Relaxed structures from a DFT study of interstitial W in BN (F-43m)

They can include metastable forms and reference structures, such as a clean host or a free molecule. Learned potentials proposed many of the starting structures, and made any amorphous part.

A periodic cell (B140N140W, charge +1, net moment 1 μB), relaxed in r2SCAN with forces of up to 0.15 eV/Å left:
281
Lattice="0 -10.829 -7.2194 10.829 7.2194 0 7.2194 0 10.829" pbc="T T T"
B 10.803 -3.623 -7.201
N 0.858 -9.941 -6.279
N 2.65 -8.139 -6.271
N 9.913 -4.521 -6.303
B 3.588 -9.043 -5.39
B 1.777 -7.224 -5.392
B 5.402 -7.226 -5.417
B 7.212 -5.415 -5.407
B 9.012 -3.613 -5.405
B 10.803 -1.81 -5.391
N 2.692 -9.936 -4.5
N 0.881 -8.123 -4.496
N 4.497 -8.128 -4.517
N 2.696 -6.318 -4.511
N 6.3 -6.319 -4.521
N 4.502 -4.513 -4.514
N 8.111 -4.512 -4.508
N 6.309 -2.704 -4.503
N 9.912 -2.712 -4.5
B 1.794 -9.022 -3.604
B 3.598 -7.219 -3.613
B 7.194 -7.222 -3.628
B 1.799 -5.416 -3.608
B 5.399 -5.415 -3.614
B 9.012 -5.412 -3.616
B 3.599 -3.613 -3.607
B 7.208 -3.609 -3.605
B 10.819 -3.607 -3.608
B 5.406 -1.807 -3.598
B 9.021 -1.813 -3.601
B 10.822 -0.002 -3.6
N 2.701 -8.12 -2.71
N 6.293 -8.123 -2.728
N 4.5 -6.316 -2.713
N 8.086 -6.314 -2.734
N 2.698 -4.514 -2.705
N 6.301 -4.51 -2.71
N 9.917 -4.504 -2.714
N 4.499 -2.71 -2.699
N 8.114 -2.709 -2.702
N 11.725 -2.701 -2.71
N 6.317 -0.913 -2.697
N 9.92 -0.905 -2.7
N 8.132 0.898 -2.709
N 11.725 0.902 -2.704
B 8.951 -7.227 -1.865
B 3.608 -9.018 -1.813
B 5.399 -7.217 -1.817
B 3.6 -5.416 -1.806
B 7.193 -5.407 -1.814
B 10.831 -5.389 -1.829
B 1.792 -3.622 -1.8
B 5.402 -3.611 -1.801
B 9.015 -3.601 -1.806
B 12.637 -3.591 -1.822
B 3.587 -1.834 -1.783
B 7.216 -1.813 -1.795
B 10.826 -1.803 -1.803
B 5.419 -0.064 -1.757
B 9.028 -0.007 -1.798
B 12.63 0 -1.804
B 7.258 1.801 -1.804
B 10.827 1.799 -1.801
N 8.056 -8.126 -0.95
N 9.82 -6.238 -0.984
N 4.509 -8.117 -0.909
N 2.702 -6.319 -0.902
N 6.296 -6.309 -0.914
N 4.5 -4.513 -0.902
N 8.092 -4.488 -0.907
N 11.735 -4.488 -0.928
N 2.689 -2.725 -0.887
N 6.306 -2.709 -0.896
N 9.923 -2.705 -0.902
N 13.542 -2.696 -0.913
N 0.858 -0.939 -0.884
N 8.119 -0.906 -0.898
N 11.729 -0.903 -0.902
N 6.314 0.903 -0.903
N 9.925 0.898 -0.899
N 8.128 2.706 -0.899
N 11.723 2.7 -0.897
N 9.917 4.501 -0.894
N 4.501 -0.958 -0.845
B 5.416 -9.015 -0.008
B 3.607 -7.22 -0.005
B 7.182 -7.206 -0.014
B 5.402 -5.409 -0.004
B 8.955 -5.355 0.006
B 12.689 -5.319 -0.049
B 3.6 -3.621 0.01
B 7.202 -3.597 0.001
B 10.83 -3.601 -0.008
B 14.47 -3.573 -0.012
B 1.781 -1.834 0.018
B 5.408 -1.833 0.029
B 9.023 -1.806 0.003
B 12.637 -1.802 -0.006
B 7.223 -0.007 0.007
B 10.829 -0.004 0.002
B 9.028 1.797 0.008
B 12.629 1.798 0.002
B 7.246 3.601 0.029
B 10.822 3.596 0.009
B 9.026 5.411 0.012
B 3.592 -0.095 0.097
B 5.422 1.758 0.069
N 6.311 -8.117 0.9
N 4.51 -6.318 0.898
N 8.059 -6.271 0.905
N 2.702 -4.521 0.908
N 6.301 -4.5 0.899
N 9.927 -4.508 0.897
N 13.594 -4.45 0.888
N 4.504 -2.724 0.92
N 8.121 -2.707 0.903
N 11.735 -2.708 0.898
N 15.359 -2.687 0.899
N 2.682 -0.947 0.947
N 6.318 -0.913 0.912
N 9.927 -0.906 0.902
N 13.538 -0.904 0.899
N 8.122 0.897 0.905
N 11.73 0.897 0.905
N 6.32 2.699 0.915
N 9.923 2.699 0.91
N 8.129 4.507 0.92
N 11.718 4.496 0.915
N 11.926 -6.071 0.979
N 4.506 0.844 0.962
B 7.197 -9.028 1.815
B 5.411 -7.216 1.802
B 8.91 -7.191 1.837
B 3.614 -5.42 1.799
B 7.192 -5.39 1.803
B 10.862 -5.362 1.829
B 5.415 -3.611 1.804
B 9.024 -3.604 1.808
B 12.651 -3.586 1.806
B 16.256 -3.593 1.805
B 3.605 -1.831 1.83
B 7.225 -1.807 1.808
B 10.83 -1.808 1.801
B 14.445 -1.798 1.802
B 1.783 -0.011 1.829
B 5.416 -0.029 1.835
B 9.026 -0.006 1.806
B 12.635 -0.008 1.8
B 7.222 1.794 1.814
B 10.828 1.796 1.808
B 9.025 3.603 1.815
B 12.63 3.598 1.811
B 10.82 5.407 1.814
N 6.31 -9.925 2.718
N 8.077 -8.126 2.741
N 6.313 -6.314 2.704
N 9.929 -6.338 2.695
N 4.527 -4.517 2.694
N 8.126 -4.51 2.703
N 11.739 -4.477 2.739
N 15.367 -4.487 2.716
N 6.326 -2.709 2.704
N 9.93 -2.706 2.709
N 13.543 -2.7 2.71
N 4.513 -0.921 2.722
N 8.127 -0.904 2.708
N 11.734 -0.914 2.7
N 15.343 -0.903 2.707
N 6.318 0.894 2.713
N 9.927 0.896 2.707
N 13.543 0.893 2.699
N 8.118 2.701 2.71
N 11.731 2.699 2.712
N 9.921 4.507 2.715
N 13.536 4.501 2.713
N 11.719 6.313 2.715
B 7.196 -7.218 3.627
B 5.432 -5.414 3.592
B 9.024 -5.417 3.608
B 12.631 -5.392 3.636
B 7.232 -3.607 3.603
B 10.83 -3.593 3.627
B 14.44 -3.6 3.617
B 5.428 -1.808 3.609
B 9.027 -1.804 3.611
B 12.635 -1.808 3.61
B 16.236 -1.804 3.617
B 3.609 -0.002 3.61
B 7.224 -0.004 3.61
B 10.832 -0.019 3.596
B 14.444 -0.007 3.601
B 5.403 1.801 3.6
B 9.021 1.796 3.608
B 12.65 1.794 3.59
B 10.828 3.61 3.607
B 14.469 3.608 3.583
B 12.635 5.423 3.601
B 8.951 -9.039 3.674
B 10.775 -7.269 3.655
N 8.115 -6.319 4.514
N 11.722 -6.333 4.504
N 6.335 -4.511 4.496
N 9.925 -4.515 4.511
N 13.534 -4.504 4.525
N 4.534 -2.703 4.497
N 8.129 -2.707 4.509
N 11.729 -2.696 4.526
N 15.336 -2.708 4.52
N 6.326 -0.901 4.508
N 9.928 -0.902 4.517
N 13.539 -0.913 4.509
N 17.132 -0.905 4.526
N 4.508 0.904 4.504
N 8.121 0.9 4.511
N 11.74 0.867 4.482
N 15.369 0.895 4.489
N 9.925 2.707 4.512
N 13.591 2.712 4.458
N 11.733 4.529 4.496
N 13.54 6.326 4.502
B 14.514 1.81 5.344
B 12.689 3.652 5.328
B 7.223 -5.413 5.41
B 10.819 -5.419 5.413
B 5.453 -3.6 5.384
B 9.023 -3.612 5.414
B 12.627 -3.603 5.425
B 7.23 -1.802 5.407
B 10.823 -1.801 5.426
B 14.437 -1.811 5.421
B 5.419 0.007 5.402
B 9.025 0 5.418
B 12.634 -0.027 5.397
B 16.248 -0.007 5.42
B 7.185 1.802 5.386
B 10.861 1.776 5.369
B 14.465 5.439 5.386
N 11.923 2.623 6.088
N 8.12 -4.515 6.316
N 6.333 -2.7 6.306
N 9.919 -2.711 6.321
N 8.12 -0.904 6.317
N 11.725 -0.895 6.339
N 15.349 -0.916 6.325
N 13.625 0.837 6.266
N 6.309 0.903 6.307
N 9.929 0.914 6.339
N 17.148 0.9 6.317
N 15.395 2.722 6.273
N 13.574 4.551 6.276
N 15.359 6.334 6.301
B 12.963 1.939 6.862
B 14.547 3.685 7.14
B 7.219 -3.615 7.215
B 9 -1.828 7.226
B 7.203 -0.011 7.215
B 14.466 -0.029 7.23
B 8.91 1.774 7.192
B 16.262 1.805 7.21
B 10.281 3.666 7.159
B 16.272 5.438 7.203
B 10.777 -0.042 7.271
N 9.589 2.789 8.043
N 13.716 2.784 8.028
N 8.103 -2.724 8.126
N 6.317 -0.9 8.12
N 9.873 -0.947 8.142
N 8.079 0.874 8.129
W 11.636 2.728 8.117
N 17.144 2.704 8.12
N 15.389 4.552 8.105
N 11.59 0.706 8.318
B 12.945 3.975 8.894
B 7.199 -1.824 9.03
B 8.952 -0.062 9.042
B 16.255 3.612 9.023
B 14.511 5.486 9.016
B 10.85 1.41 9.432
N 9.774 0.785 10.044
N 13.625 4.567 9.99
N 11.583 2.503 10.14

A periodic cell (B140N140W, charge +3, net moment 1 μB), relaxed in r2SCAN with forces of up to 0.17 eV/Å left:
281
Lattice="0 -10.829 -7.2194 10.829 7.2194 0 7.2194 0 10.829" pbc="T T T"
B 10.818 -3.604 -7.199
N 0.895 -9.924 -6.312
N 2.704 -8.11 -6.303
N 9.921 -4.509 -6.309
B 3.608 -9.017 -5.406
B 1.8 -7.222 -5.405
B 5.418 -7.222 -5.413
B 7.219 -5.414 -5.407
B 9.02 -3.605 -5.403
B 10.821 -1.805 -5.406
N 2.705 -9.925 -4.511
N 0.898 -8.124 -4.507
N 4.512 -8.119 -4.508
N 2.707 -6.322 -4.505
N 6.326 -6.323 -4.511
N 4.555 -4.559 -4.518
N 8.119 -4.51 -4.509
N 6.315 -2.709 -4.511
N 9.923 -2.706 -4.507
B 1.801 -9.026 -3.605
B 3.612 -7.226 -3.602
B 7.227 -7.209 -3.618
B 1.813 -5.445 -3.595
B 5.438 -5.439 -3.605
B 9.027 -5.408 -3.608
B 3.684 -3.694 -3.633
B 7.222 -3.61 -3.604
B 10.827 -3.608 -3.606
B 5.423 -1.805 -3.61
B 9.02 -1.808 -3.605
B 10.824 -0.015 -3.603
N 2.707 -8.126 -2.703
N 6.317 -8.107 -2.718
N 4.516 -6.323 -2.701
N 8.126 -6.312 -2.71
N 2.71 -4.531 -2.699
N 6.319 -4.515 -2.704
N 9.928 -4.51 -2.706
N 4.504 -2.703 -2.713
N 8.12 -2.709 -2.703
N 11.731 -2.708 -2.705
N 6.312 -0.906 -2.706
N 9.923 -0.908 -2.702
N 8.105 0.886 -2.705
N 11.729 0.888 -2.695
B 3.603 -9.02 -1.803
B 5.415 -7.213 -1.803
B 9.034 -7.202 -1.815
B 3.624 -5.436 -1.788
B 7.225 -5.413 -1.802
B 10.831 -5.409 -1.808
B 5.424 -3.622 -1.793
B 9.026 -3.611 -1.803
B 12.629 -3.608 -1.806
B 7.22 -1.811 -1.802
B 10.828 -1.81 -1.8
B 5.44 0.01 -1.795
B 9.016 -0.018 -1.798
B 12.637 -0.014 -1.794
B 10.82 1.744 -1.764
B 7.216 1.798 -1.8
B 1.803 -3.733 -1.681
B 3.685 -1.781 -1.722
N 4.505 -8.113 -0.901
N 8.127 -8.107 -0.913
N 2.711 -6.329 -0.89
N 6.319 -6.317 -0.902
N 9.932 -6.312 -0.906
N 4.514 -4.519 -0.897
N 8.124 -4.514 -0.901
N 11.734 -4.511 -0.904
N 2.71 -2.713 -0.884
N 6.318 -2.712 -0.898
N 9.927 -2.71 -0.9
N 13.537 -2.707 -0.9
N 0.901 -0.915 -0.894
N 4.553 -0.893 -0.856
N 8.118 -0.91 -0.898
N 11.733 -0.91 -0.896
N 6.322 0.906 -0.895
N 9.918 0.877 -0.884
N 8.11 2.698 -0.89
N 11.726 2.626 -0.821
N 9.875 4.485 -0.828
B 5.389 -8.98 0.002
B 3.609 -7.221 0.007
B 7.221 -7.205 -0.002
B 5.419 -5.42 0.004
B 9.027 -5.413 -0.003
B 12.629 -5.412 -0.004
B 3.625 -3.627 0.019
B 7.223 -3.617 0
B 10.829 -3.611 -0.002
B 14.418 -3.597 0.004
B 1.812 -1.813 0.028
B 5.439 -1.809 0.024
B 9.025 -1.812 0
B 12.633 -1.807 0.003
B 3.618 0.015 0.03
B 7.225 -0.003 0.004
B 10.831 -0.019 0.013
B 5.418 1.81 0.004
B 9.021 1.792 0.012
B 12.639 1.758 0.045
B 7.212 3.611 0.01
B 9 5.414 0.04
B 10.822 3.572 0.057
N 6.313 -8.11 0.905
N 4.513 -6.319 0.906
N 8.122 -6.317 0.9
N 11.736 -6.315 0.898
N 2.713 -4.523 0.915
N 6.317 -4.518 0.902
N 9.928 -4.515 0.901
N 13.537 -4.51 0.901
N 4.516 -2.713 0.908
N 8.123 -2.712 0.902
N 11.734 -2.71 0.903
N 15.347 -2.705 0.899
N 2.706 -0.901 0.907
N 6.327 -0.902 0.913
N 9.928 -0.911 0.906
N 13.54 -0.908 0.906
N 4.515 0.912 0.911
N 8.123 0.9 0.906
N 11.735 0.877 0.926
N 6.317 2.711 0.903
N 9.921 2.693 0.922
N 8.11 4.516 0.915
N 11.731 4.506 0.913
B 7.207 -8.988 1.821
B 5.409 -7.211 1.81
B 9.024 -7.216 1.801
B 7.216 -5.42 1.799
B 10.829 -5.419 1.797
B 5.414 -3.62 1.798
B 9.025 -3.616 1.795
B 12.633 -3.609 1.801
B 16.199 -3.556 1.846
B 3.606 -1.809 1.802
B 7.225 -1.807 1.795
B 10.836 -1.808 1.799
B 14.434 -1.796 1.81
B 1.8 0.003 1.812
B 5.415 0.005 1.8
B 9.034 0.002 1.796
B 12.638 -0.01 1.813
B 7.223 1.815 1.795
B 10.836 1.796 1.813
B 14.442 1.797 1.81
B 9.022 3.615 1.81
B 12.639 3.602 1.813
B 10.828 5.417 1.816
N 6.316 -9.928 2.701
N 8.116 -8.113 2.713
N 6.314 -6.316 2.711
N 9.926 -6.329 2.696
N 4.514 -4.516 2.709
N 8.118 -4.52 2.7
N 11.736 -4.519 2.699
N 15.348 -4.509 2.702
N 6.314 -2.712 2.697
N 9.932 -2.712 2.7
N 13.548 -2.708 2.698
N 4.502 -0.902 2.694
N 8.128 -0.898 2.698
N 11.739 -0.908 2.707
N 15.341 -0.902 2.709
N 6.316 0.916 2.694
N 9.934 0.904 2.703
N 13.54 0.898 2.71
N 8.125 2.72 2.696
N 11.736 2.706 2.708
N 9.927 4.517 2.707
N 13.538 4.511 2.707
N 11.731 6.319 2.708
B 9.02 -8.998 3.638
B 7.21 -7.217 3.615
B 10.829 -7.219 3.611
B 5.406 -5.425 3.602
B 9.02 -5.443 3.586
B 12.635 -5.416 3.61
B 7.208 -3.628 3.575
B 10.841 -3.624 3.583
B 14.437 -3.601 3.615
B 5.388 -1.808 3.563
B 9.046 -1.796 3.569
B 12.656 -1.806 3.59
B 16.233 -1.796 3.622
B 3.601 0.001 3.602
B 7.226 0.036 3.556
B 10.848 0.01 3.59
B 14.438 0.001 3.61
B 5.414 1.815 3.602
B 9.037 1.838 3.576
B 12.639 1.806 3.604
B 10.836 3.619 3.604
B 14.43 3.601 3.597
B 12.631 5.416 3.606
N 6.283 -0.884 4.448
N 8.114 -6.32 4.516
N 11.735 -6.324 4.509
N 9.926 -4.561 4.468
N 6.317 -4.507 4.516
N 13.545 -4.515 4.507
N 4.515 -2.706 4.508
N 8.129 -2.708 4.478
N 11.773 -2.715 4.47
N 15.339 -2.706 4.514
N 9.932 -0.897 4.495
N 13.539 -0.902 4.511
N 17.141 -0.905 4.514
N 4.509 0.906 4.508
N 11.736 0.906 4.506
N 15.341 0.901 4.512
N 8.127 0.953 4.462
N 9.934 2.72 4.501
N 13.539 2.708 4.508
N 11.735 4.517 4.508
N 13.536 6.318 4.509
B 7.208 -1.763 5.174
B 9.041 -3.683 5.34
B 10.894 -1.815 5.336
B 9.062 0.1 5.312
B 7.207 -5.434 5.415
B 10.839 -5.445 5.406
B 5.369 -3.652 5.361
B 12.66 -3.619 5.405
B 14.438 -1.803 5.417
B 5.39 0.02 5.394
B 12.643 0.009 5.404
B 16.237 -0.008 5.416
B 10.848 1.83 5.396
B 14.433 1.798 5.403
B 7.226 1.86 5.378
B 12.634 3.615 5.404
B 14.417 5.411 5.399
N 10.095 -2.894 6.106
N 8.02 -0.725 6.138
N 8.121 -4.523 6.334
N 11.727 -0.903 6.317
N 15.337 -0.905 6.319
N 9.932 0.922 6.306
N 13.54 0.906 6.314
N 17.139 0.893 6.32
N 6.284 0.966 6.296
N 11.739 2.717 6.31
N 15.346 2.712 6.315
N 13.537 4.515 6.312
N 15.329 6.32 6.313
N 6.344 -2.686 6.372
B 7.146 -1.575 6.99
B 14.433 -0.009 7.22
B 10.894 0.08 7.226
B 7.208 0.241 7.176
B 9.046 1.848 7.204
B 12.655 1.828 7.215
B 16.217 1.763 7.225
B 10.837 3.621 7.211
B 14.421 3.603 7.214
B 16.096 5.402 7.234
B 7.185 -3.769 7.316
W 9.096 -1.914 7.325
N 6.345 -0.955 8.1
N 8.129 0.94 8.119
N 11.773 0.947 8.125
N 9.933 2.716 8.117
N 13.546 2.716 8.12
N 15.322 4.502 8.135
N 17.092 2.633 8.152
N 10.095 -0.689 8.307
N 7.954 -2.98 8.396
B 10.842 1.834 9.033
B 12.636 3.617 9.024
B 14.418 5.421 9.037
B 9.041 0.078 9.095
B 16.215 3.579 9.058
B 7.186 -1.899 9.182
N 11.738 2.716 9.93
N 13.537 4.516 9.929
N 9.926 0.951 9.972

A periodic cell (B64N64W, charge +3, net moment 1 μB), relaxed in HSE06:
129
Lattice="-7.2194 0 7.2194 0 7.2194 7.2194 -7.2194 7.2194 0" pbc="T T T"
B -1.796 1.8 0.006
B -3.59 3.593 0.013
B -5.398 5.401 0.029
B -7.216 7.213 0.021
B -3.585 1.81 1.801
B -5.398 3.608 1.813
B -1.826 3.571 1.768
B -7.207 5.409 1.817
B -3.614 5.402 1.808
B -9.007 7.216 1.808
B -5.41 7.207 1.817
B -7.215 9.003 1.812
N -2.682 2.712 2.711
N -4.499 4.506 2.712
N -6.306 6.309 2.714
N -8.111 8.112 2.712
B -5.387 1.833 3.606
B -7.207 3.615 3.615
B -3.611 3.599 3.612
B -9.008 5.413 3.611
B -5.407 5.409 3.615
B -1.935 5.393 3.634
B -7.207 7.207 3.615
B -3.614 7.217 3.623
B -10.762 7.282 3.62
B -9.012 9.003 3.618
B -5.398 8.995 3.624
B -7.233 10.675 3.705
N -4.498 2.705 4.515
N -6.306 4.508 4.514
N -2.714 4.493 4.53
N -8.112 6.311 4.515
N -4.5 6.31 4.517
N -9.89 8.143 4.52
N -6.304 8.108 4.521
N -8.149 9.86 4.543
B -7.219 1.828 5.429
B -9.015 3.604 5.421
B -5.407 3.61 5.414
B -7.207 5.41 5.409
B -3.612 5.413 5.426
B -8.999 7.215 5.422
B -5.398 7.212 5.417
B -10.816 9.029 5.428
B -7.208 8.978 5.446
B -3.59 9.012 5.431
B -9.03 10.798 5.447
B -10.754 5.433 5.49
B -12.61 7.282 5.484
B -1.827 7.257 5.455
B -5.403 10.708 5.535
B -7.237 12.537 5.568
N -6.311 2.704 6.318
N -8.115 4.506 6.312
N -4.498 4.507 6.317
N -6.302 6.314 6.312
N -2.683 6.312 6.311
N -8.112 8.108 6.327
N -4.49 8.113 6.32
N -9.921 9.913 6.33
N -9.887 6.315 6.353
N -11.725 8.146 6.357
N -6.304 9.855 6.387
N -8.15 11.7 6.382
B -7.218 3.596 7.196
B -9.016 5.405 7.209
B -5.387 5.418 7.191
B -10.818 7.216 7.244
B -7.199 7.23 7.194
B -3.586 7.224 7.215
B -12.629 9.016 7.229
B -9.013 9.012 7.231
B -5.39 9.005 7.239
B -10.816 10.816 7.216
B -9.013 12.625 7.241
B -7.208 10.798 7.266
N -8.107 2.708 8.129
N -9.906 4.507 8.131
N -6.298 4.506 8.092
N -11.72 6.308 8.131
N -8.133 6.321 8.082
N -4.494 6.316 8.11
N -13.531 8.113 8.128
N -9.915 8.109 8.133
N -6.299 8.137 8.105
N -2.689 8.119 8.123
N -11.725 9.887 8.098
N -8.112 9.915 8.135
N -4.49 9.922 8.13
N -9.892 11.722 8.101
N -6.304 11.721 8.134
N -8.111 13.53 8.13
B -7.209 5.446 8.806
B -5.367 7.295 8.947
B -9.027 7.221 9.023
B -10.818 9 9.028
B -7.199 9.05 9.014
B -12.609 10.761 8.964
B -8.999 10.822 9.029
B -10.764 12.621 8.963
N -11.565 11.555 9.73
N -6.401 6.469 9.768
N -9.925 6.31 9.933
N -11.72 8.11 9.934
N -4.495 8.131 9.925
N -8.133 8.16 9.921
N -13.523 9.913 9.945
N -9.889 9.89 9.927
N -6.302 9.93 9.928
N -8.112 11.727 9.931
N -9.921 13.53 9.931
N -8.076 4.528 9.99
B -7.276 5.63 10.614
B -7.212 7.437 10.796
B -9.017 9.036 10.839
B -10.755 10.754 10.808
W -12.55 12.512 10.962
N -8.081 6.254 11.717
N -9.906 8.112 11.735
N -6.298 8.149 11.734
N -11.716 9.906 11.738
N -8.116 9.93 11.735
N -9.927 11.735 11.726
N -11.559 13.737 11.912
N -13.689 11.454 12.005
N -8.107 8.114 13.534
N -9.911 9.921 13.541
N -13.523 13.515 13.547
N -11.717 11.723 13.554

A periodic cell (B64N64W, charge +2), relaxed in HSE06:
129
Lattice="-7.2194 0 7.2194 0 7.2194 7.2194 -7.2194 7.2194 0" pbc="T T T"
B -1.789 0.028 1.816
B -3.597 1.831 1.805
B -7.203 5.439 1.788
B -3.616 5.392 1.803
N -2.709 2.716 2.729
N -4.529 4.486 2.732
N -6.313 6.33 2.699
N -8.111 8.138 2.712
B -9.037 5.44 3.622
B -1.804 5.403 3.602
B -5.387 5.47 3.609
B -10.82 7.228 3.629
B -7.214 7.233 3.611
B -3.622 7.202 3.6
B -9.014 9.034 3.62
B -5.411 9.021 3.61
B -3.554 3.651 3.666
N -2.664 4.553 4.532
N -8.124 6.33 4.51
N -4.486 6.335 4.524
N -9.919 8.131 4.522
N -6.309 8.123 4.514
N -8.113 9.932 4.519
W -6.229 2.869 4.598
N -6.263 4.729 4.563
N -4.278 2.882 4.778
B -10.831 5.414 5.417
B -7.215 5.468 5.438
B -3.54 5.483 5.437
B -9.022 7.217 5.415
B -5.403 7.232 5.421
B -1.831 7.193 5.4
B -7.215 9.021 5.413
B -3.618 9.024 5.409
B -8.992 10.841 5.432
B -10.747 9.016 5.485
B -4.92 3.613 5.905
N -8.09 4.487 6.294
N -9.923 6.302 6.309
N -6.299 6.335 6.337
N -2.672 6.357 6.333
N -11.724 8.119 6.318
N -8.118 8.11 6.31
N -4.503 8.132 6.32
N -6.314 9.927 6.313
N -8.104 11.746 6.324
N -9.862 9.928 6.375
N -6.045 2.881 6.546
N -4.345 4.696 6.479
B -9.019 1.831 7.227
B -12.627 5.414 7.213
B -9.023 5.392 7.209
B -14.414 7.229 7.223
B -10.827 7.194 7.218
B -7.226 7.202 7.203
B -3.591 7.255 7.233
B -9.013 9.002 7.217
B -5.416 9.024 7.206
B -7.215 10.828 7.206
B -8.99 12.662 7.229
B -7.159 3.651 7.27
B -5.388 5.482 7.285
B -12.56 9.016 7.297
B -10.72 10.846 7.324
N -8.093 2.716 8.114
N -9.927 4.497 8.116
N -11.734 6.302 8.119
N -8.128 6.289 8.1
N -13.52 8.131 8.122
N -9.935 8.097 8.107
N -6.33 8.095 8.087
N -2.692 8.152 8.13
N -8.144 9.911 8.088
N -4.513 9.928 8.116
N -6.316 11.737 8.112
N -8.101 13.562 8.123
N -6.291 4.553 8.159
N -4.489 6.357 8.151
N -11.667 9.927 8.18
N -9.886 11.766 8.155
B -7.302 8.944 8.909
B -9.017 3.609 9.027
B -7.222 5.402 9.021
B -12.63 7.217 9.022
B -9.06 7.167 8.984
B -5.423 7.193 8.993
B -14.424 9.034 9.029
B -10.827 9.002 9.031
B -9.06 10.821 8.984
B -5.409 10.838 8.979
B -12.611 10.84 9.052
B -10.815 12.662 9.054
N -6.425 9.861 9.747
N -8.12 4.504 9.922
N -9.943 6.289 9.914
N -6.328 6.292 9.901
N -11.733 8.11 9.924
N -8.175 8.065 9.866
N -4.501 8.104 9.893
N -13.523 9.932 9.929
N -9.954 9.911 9.898
N -11.717 11.746 9.938
N -8.172 11.765 9.87
N -9.919 13.562 9.941
B -5.598 8.763 10.538
B -7.561 10.643 10.48
B -7.292 7.118 10.75
B -9.135 8.944 10.741
B -14.433 10.828 10.83
B -10.837 10.829 10.829
B -12.635 12.63 10.829
N -6.413 7.991 11.628
N -8.293 9.859 11.615
N -8.141 6.292 11.713
N -9.955 8.094 11.711
N -11.728 9.927 11.727
N -13.532 11.734 11.729
N -9.929 11.737 11.725
N -11.733 13.544 11.728
B -7.509 8.758 12.441
B -12.632 10.829 12.631
B -9.065 10.84 12.635
B -14.433 12.63 12.628
B -12.62 14.409 12.643
N -8.148 8.104 13.542
N -9.925 9.928 13.528
N -11.731 11.731 13.53
N -13.533 13.544 13.528
B -10.829 10.831 14.434

A periodic cell (B64N64W, charge +1, net moment 1 μB), relaxed in HSE06:
129
Lattice="-7.2194 0 7.2194 0 7.2194 7.2194 -7.2194 7.2194 0" pbc="T T T"
B -1.823 3.615 1.82
N -6.148 6.255 2.486
N -8.233 8.199 2.636
N -2.737 2.726 2.711
N -4.451 4.47 2.661
B -5.104 5.578 3.254
B -7.764 7.274 3.549
B -1.875 1.86 3.622
B -3.612 3.612 3.62
N -8.455 6.406 4.427
N -4.352 6.41 4.417
N -4.535 2.726 4.514
N -2.709 4.525 4.505
W -6.422 6.351 4.507
N -9.997 8.174 4.514
N -8.13 9.938 4.505
N -6.138 8.365 4.579
N -6.459 4.345 4.693
B -5.109 7.594 5.264
B -5.428 0.016 5.413
B -3.644 1.836 5.417
B -1.808 3.624 5.415
B -3.582 5.427 5.41
B -9.134 7.26 5.435
B -7.195 9.079 5.431
B -5.421 3.574 5.45
B -7.192 5.04 5.81
N -4.521 4.532 6.305
N -9.958 6.328 6.326
N -2.71 6.331 6.311
N -11.745 8.139 6.314
N -8.12 8.116 6.293
N -9.932 9.944 6.308
N -6.319 9.963 6.331
N -8.128 11.746 6.309
N -6.329 2.678 6.358
N -8.263 4.418 6.419
N -4.447 8.178 6.368
N -6.465 6.133 6.508
B -7.228 0.011 7.218
B -5.42 1.809 7.227
B -3.607 3.627 7.212
B -12.634 5.43 7.203
B -1.809 5.423 7.214
B -10.829 7.242 7.203
B -7.269 7.187 7.25
B -3.613 7.219 7.226
B -9.02 9.041 7.207
B -5.432 9.048 7.232
B -1.823 9.02 7.224
B -7.221 10.844 7.214
B -3.633 10.837 7.221
B -7.237 3.543 7.297
B -9.077 5.422 7.255
B -5.419 5.388 7.269
N -8.146 2.689 8.148
N -9.945 4.512 8.125
N -11.7 6.343 8.075
N -8.164 6.318 8.146
N -4.534 6.324 8.112
N -13.544 8.14 8.114
N -9.918 8.146 8.101
N -6.333 8.122 8.107
N -2.738 8.126 8.111
N -11.731 9.948 8.109
N -8.122 9.945 8.111
N -4.532 9.934 8.124
N -9.933 11.749 8.111
N -6.319 11.725 8.094
N -8.131 13.549 8.118
N -6.328 4.478 8.163
B -12.593 7.273 8.946
B -7.224 1.814 9.024
B -5.42 3.612 9.032
B -10.788 5.437 8.973
B -7.236 5.414 9.038
B -3.645 5.423 9.003
B -9.019 7.242 9.013
B -5.437 7.228 9.017
B -1.877 7.218 8.977
B -7.228 9.04 9.018
B -3.639 9.032 9.026
B -10.809 9.065 8.994
B -5.432 10.827 9.011
B -9.021 10.851 9.015
B -7.196 12.625 8.979
N -8.136 4.516 9.93
N -9.899 6.345 9.893
N -6.332 6.325 9.921
N -8.121 8.141 9.916
N -4.544 8.138 9.919
N -11.702 8.174 9.882
N -13.544 9.943 9.915
N -6.334 9.95 9.934
N -9.918 9.956 9.911
N -11.745 11.743 9.917
N -8.123 11.762 9.937
N -9.997 13.542 9.882
B -7.227 3.621 10.828
B -9.021 5.431 10.823
B -5.427 5.426 10.823
B -7.227 7.235 10.823
B -3.656 7.24 10.818
B -10.74 7.306 10.752
B -9.019 9.047 10.816
B -5.438 9.042 10.83
B -12.592 9.118 10.783
B -10.828 10.857 10.817
B -9.136 12.621 10.796
B -7.27 10.813 10.869
N -8.128 6.332 11.725
N -6.333 8.136 11.731
N -9.899 8.164 11.713
N -8.161 9.914 11.738
N -11.697 9.985 11.714
N -13.545 11.743 11.726
N -9.958 11.73 11.729
N -11.75 13.549 11.727
B -7.226 5.428 12.63
B -9.022 7.235 12.628
B -7.236 9.022 12.644
B -10.789 9.086 12.622
B -9.076 10.804 12.637
B -12.633 10.856 12.629
B -10.851 12.645 12.632
N -8.136 8.127 13.54
N -9.943 9.933 13.545
N -11.74 11.745 13.533
N -13.546 13.551 13.532
